Relaxed structures: TiAl

In TiAl, one Al atom in 16 was replaced by Cr or Mo. All runs used one cell of 32 atoms, in which the atoms and the lattice relaxed.

TiAl (P4/mmm), relaxed in HSEsol:
{"group": "P4/mmm", "cell": {"a": 2.791, "c": 4.027}, "sites": [["Al", "1d", 0.5, 0.5, 0.5], ["Ti", "1a", 0, 0, 0]]}

Cr substituting for Al in TiAl (P4/mmm), 1 in 16, relaxed in r2SCAN:
{"group": "I4/mmm", "cell": {"a": 11.29, "c": 7.996}, "sites": [["Al", "2a", 0, 0, 0], ["Al", "4c", 0, 0.5, 0], ["Al", "8h", 0.2466, 0.2466, 0], ["Al", "8i", 0, 0.2469, 0], ["Al", "8j", 0, 0.2488, 0.5], ["Cr", "2b", 0, 0, 0.5], ["Ti", "16k", 0.1253, 0.3747, 0.25], ["Ti", "16m", 0.1222, 0.1222, 0.2631]]}

Cr substituting for Al in TiAl (P4/mmm), 1 in 16, relaxed in PBEsol:
{"group": "I4/mmm", "cell": {"a": 11.211, "c": 7.96}, "sites": [["Al", "2a", 0, 0, 0], ["Al", "4c", 0, 0.5, 0], ["Al", "8h", 0.2464, 0.2464, 0], ["Al", "8i", 0, 0.2471, 0], ["Al", "8j", 0, 0.2488, 0.5], ["Cr", "2b", 0, 0, 0.5], ["Ti", "16k", 0.1256, 0.3744, 0.25], ["Ti", "16m", 0.122, 0.122, 0.2635]]}

Cr substituting for Al in TiAl (P4/mmm), 1 in 16, relaxed in r2SCAN+rVV10:
{"group": "I4/mmm", "cell": {"a": 11.265, "c": 7.986}, "sites": [["Al", "2a", 0, 0, 0], ["Al", "4c", 0, 0.5, 0], ["Al", "8h", 0.2466, 0.2466, 0], ["Al", "8i", 0, 0.2469, 0], ["Al", "8j", 0, 0.2489, 0.5], ["Cr", "2b", 0, 0, 0.5], ["Ti", "16k", 0.1253, 0.3746, 0.25], ["Ti", "16m", 0.1222, 0.1222, 0.2631]]}

Cr substituting for Al in TiAl (P4/mmm), 1 in 16, relaxed in HSE06:
{"group": "I4/mmm", "cell": {"a": 11.278, "c": 7.995}, "sites": [["Al", "2a", 0, 0, 0], ["Al", "4c", 0, 0.5, 0], ["Al", "8h", 0.2466, 0.2466, 0], ["Al", "8i", 0, 0.2466, 0], ["Al", "8j", 0, 0.2486, 0.5], ["Cr", "2b", 0, 0, 0.5], ["Ti", "16k", 0.1249, 0.3751, 0.25], ["Ti", "16m", 0.1218, 0.1218, 0.264]]}

Cr substituting for Al in TiAl (P4/mmm), 1 in 16, relaxed in HSEsol:
{"group": "I4/mmm", "cell": {"a": 11.197, "c": 7.939}, "sites": [["Al", "2a", 0, 0, 0], ["Al", "4c", 0, 0.5, 0], ["Al", "8h", 0.2466, 0.2466, 0], ["Al", "8i", 0, 0.2467, 0], ["Al", "8j", 0, 0.2486, 0.5], ["Cr", "2b", 0, 0, 0.5], ["Ti", "16k", 0.1251, 0.3749, 0.25], ["Ti", "16m", 0.1218, 0.1218, 0.2642]]}

Mo substituting for Al in TiAl (P4/mmm), 1 in 16, relaxed in r2SCAN:
{"group": "I4/mmm", "cell": {"a": 11.347, "c": 7.985}, "sites": [["Al", "2b", 0, 0, 0.5], ["Al", "4c", 0, 0.5, 0], ["Al", "8h", 0.247, 0.247, 0.5], ["Al", "8i", 0, 0.2504, 0], ["Al", "8j", 0, 0.2479, 0.5], ["Mo", "2a", 0, 0, 0], ["Ti", "16k", 0.1248, 0.3752, 0.25], ["Ti", "16m", 0.124, 0.124, 0.2402]]}

Mo substituting for Al in TiAl (P4/mmm), 1 in 16, relaxed in PBEsol:
{"group": "I4/mmm", "cell": {"a": 11.265, "c": 7.954}, "sites": [["Al", "2a", 0, 0, 0], ["Al", "4c", 0, 0.5, 0], ["Al", "8h", 0.2468, 0.2468, 0], ["Al", "8i", 0, 0.2479, 0], ["Al", "8j", 0, 0.2504, 0.5], ["Mo", "2b", 0, 0, 0.5], ["Ti", "16k", 0.125, 0.375, 0.25], ["Ti", "16m", 0.1239, 0.1239, 0.2603]]}

Mo substituting for Al in TiAl (P4/mmm), 1 in 16, relaxed in r2SCAN+rVV10:
{"group": "I4/mmm", "cell": {"a": 11.322, "c": 7.974}, "sites": [["Al", "2a", 0, 0, 0], ["Al", "4c", 0, 0.5, 0], ["Al", "8h", 0.2471, 0.2471, 0], ["Al", "8i", 0, 0.2479, 0], ["Al", "8j", 0, 0.2504, 0.5], ["Mo", "2b", 0, 0, 0.5], ["Ti", "16k", 0.1248, 0.3752, 0.25], ["Ti", "16m", 0.124, 0.124, 0.2598]]}

Mo substituting for Al in TiAl (P4/mmm), 1 in 16, relaxed in HSE06:
{"group": "I4/mmm", "cell": {"a": 11.336, "c": 7.973}, "sites": [["Al", "2b", 0, 0, 0.5], ["Al", "4c", 0, 0.5, 0], ["Al", "8h", 0.2471, 0.2471, 0.5], ["Al", "8i", 0, 0.2497, 0], ["Al", "8j", 0, 0.248, 0.5], ["Mo", "2a", 0, 0, 0], ["Ti", "16k", 0.1245, 0.3755, 0.25], ["Ti", "16m", 0.1237, 0.1237, 0.2399]]}

Mo substituting for Al in TiAl (P4/mmm), 1 in 16, relaxed in HSEsol:
{"group": "I4/mmm", "cell": {"a": 11.266, "c": 7.906}, "sites": [["Al", "2b", 0, 0, 0.5], ["Al", "4c", 0, 0.5, 0], ["Al", "8h", 0.2471, 0.2471, 0.5], ["Al", "8i", 0, 0.2498, 0], ["Al", "8j", 0, 0.248, 0.5], ["Mo", "2a", 0, 0, 0], ["Ti", "16k", 0.1246, 0.3754, 0.25], ["Ti", "16m", 0.1237, 0.1237, 0.2398]]}
